Relaxed structures: Ba5P4

Films of Ba5P4 were cut with (001) or (100) faces. Each has the bulk's composition, and bare surfaces. The in-plane lattice was held at the bulk's, and all atoms relaxed.

The (001) surface of Ba5P4 (Pnma), 8.4 Å film, relaxed in PBEsol (GPAW):
36
Lattice="8.2864 0 0 0 16.4196 0 0 0 20.0515" pbc="T T F"
Ba 4.972 1.517 6.724
Ba 4.972 6.693 6.724
Ba 0.83 9.727 6.724
Ba 0.83 14.903 6.724
P 6.812 4.105 7.371
P 2.669 12.315 7.372
Ba 1.8 4.105 7.668
Ba 5.943 12.315 7.669
P 2.205 0.926 7.902
P 2.205 7.284 7.902
P 6.348 9.136 7.901
P 6.348 15.494 7.901
P 5.196 4.105 8.939
P 1.053 12.315 8.94
Ba 7.67 1.776 9.377
Ba 7.67 6.434 9.377
Ba 3.527 9.985 9.377
Ba 3.527 14.644 9.377
Ba 3.527 1.776 10.675
Ba 3.527 6.434 10.675
Ba 7.67 9.985 10.674
Ba 7.67 14.644 10.674
P 1.053 4.105 11.112
P 5.196 12.315 11.111
P 6.348 0.926 12.15
P 6.348 7.284 12.15
P 2.205 9.136 12.15
P 2.205 15.494 12.15
Ba 5.943 4.105 12.383
Ba 1.8 12.315 12.383
P 2.669 4.105 12.68
P 6.812 12.315 12.68
Ba 0.829 1.517 13.328
Ba 0.829 6.693 13.328
Ba 4.973 9.727 13.328
Ba 4.973 14.903 13.328

The (100) surface of Ba5P4 (Pnma), 8.3 Å film, relaxed in PBEsol (GPAW):
36
Lattice="16.4196 0 0 0 8.3752 0 0 0 20.2272" pbc="T T F"
Ba 1.69 1.256 6.868
Ba 6.52 1.256 6.868
Ba 9.913 2.948 6.895
Ba 14.717 2.948 6.895
P 4.105 7.751 7.542
P 12.315 4.831 7.598
Ba 4.105 4.522 7.804
Ba 12.315 8.047 7.836
P 9.127 0.127 8.01
P 15.503 0.127 8.01
P 0.919 4.083 7.986
P 7.291 4.083 7.986
P 4.105 1.03 9.075
P 12.315 3.163 9.115
Ba 9.904 5.621 9.503
Ba 14.726 5.621 9.503
Ba 1.705 6.955 9.463
Ba 6.505 6.955 9.463
Ba 1.694 2.755 10.724
Ba 6.516 2.755 10.724
Ba 9.915 1.421 10.765
Ba 14.715 1.421 10.765
P 4.105 5.212 11.112
P 12.315 7.345 11.152
P 9.129 4.292 12.242
P 15.501 4.292 12.242
P 0.917 8.248 12.217
P 7.293 8.248 12.217
Ba 4.105 0.328 12.391
Ba 12.315 3.853 12.423
P 4.105 3.544 12.629
P 12.315 0.624 12.685
Ba 1.703 5.427 13.332
Ba 6.507 5.427 13.332
Ba 9.9 7.12 13.36
Ba 14.729 7.12 13.36
